Relaxed structures: LiAg3

Superlattices of LiAg3 and LiAu3 were built with (0001) interfaces. Each has n planes of Ag and then n of Au, and n was varied. Each stands free: its atoms and lattice relaxed, so the two kinds of layer share one in-plane lattice. The two pure crystals are given unstrained, in the same structure.

LiAu3 (P63/mmc), relaxed in PBEsol (VASP):
{"group": "P6_3/mmc", "cell": {"a": 5.57, "c": 4.734}, "sites": [["Au", "6h", 0.1684, 0.3368, 0.25], ["Li", "2d", "1/3", "2/3", 0.75]]}
